Tetragonal MgAg2Cu from first principles

The starting structure is a calculated one from the Alexandria database (agm003167195).

We optimised the atoms and lattice with plane-wave r2SCAN in our DFT code, keeping the symmetry. We then ran the hybrid HSE06 (our DFT code) on the result. For comparison we relaxed it with PBEsol (our DFT code) and the machine-learned potential PET-MAD-S 1.6.

Computing times, on virtual CPUs of a shared AMD EPYC server
Method | k-points | One run
r2SCAN (our DFT code) | 12×12×12 | 41 s on 1 CPU
r2SCAN (VASP) | 12×12×12 | not given
PBEsol (our DFT code) | 12×12×12 | 28 s on 1 CPU
TM (VASP) | 12×12×12 | not given
r2SCAN+D3(BJ) (our DFT code) | 12×12×12 | 28 s on 1 CPU
HSE06 (our DFT code) | 11×11×11 | 41 s on 8 CPUs
HSE03 (our DFT code) | 11×11×11 | 48 s on 8 CPUs
PET-MAD-S 1.6 | n/a | under 1 s on 1 CPU
One run is the wall time to compute the 4-atom cell from scratch, at fixed geometry with those k-points, plus any analysis of its bands, orbitals and charges, which differs between methods.

The Fermi velocity is from interpolated bands, which at times puts it 10 to 20% too low. HSE06 tends to make a metal's bands too wide and its moments too large, so a GGA is often nearer to measurement. The density of states is a broadened average over interpolated bands, and can be 20% or more from the value at the Fermi level itself.

The crystal is tetragonal (I4/mmm). Its primitive cell in POSCAR format:
MgAg2Cu
1.0
-2.0253 2.0253 3.8934
2.0253 -2.0253 3.8934
2.0253 2.0253 -3.8934
Mg Cu Ag
1 1 2
Direct
0 0 0
0.5 0.5 0
0.75 0.25 0.5
0.25 0.75 0.5

Property | r2SCAN | HSE06 | PBEsol | PET-MAD-S 1.6
Formation energy (eV/atom) | −0.051 | n/a | −0.092 | −0.058
Volume per atom (Å³) | 15.97 | n/a | 15.61 | 15.95
Bulk modulus (GPa) | n/a | n/a | 101 | 83
Density of states at E_F (states/eV per atom) | 0.28 | 0.24 | 0.29 | n/a
Shear modulus (GPa) | n/a | n/a | 33 | 33
Debye temperature from elasticity (K) | n/a | n/a | 272 | 270
Highest phonon at Γ (cm⁻¹) | n/a | n/a | 270 | 259
Mean Fermi velocity (10⁵ m/s) | 13.0 | 14.7 | 12.2 | n/a

It has no band gap in r2SCAN. It has none in HSE06 or HSE03 either.

At 0 K, PBEsol finds no imaginary vibration at the zone centre.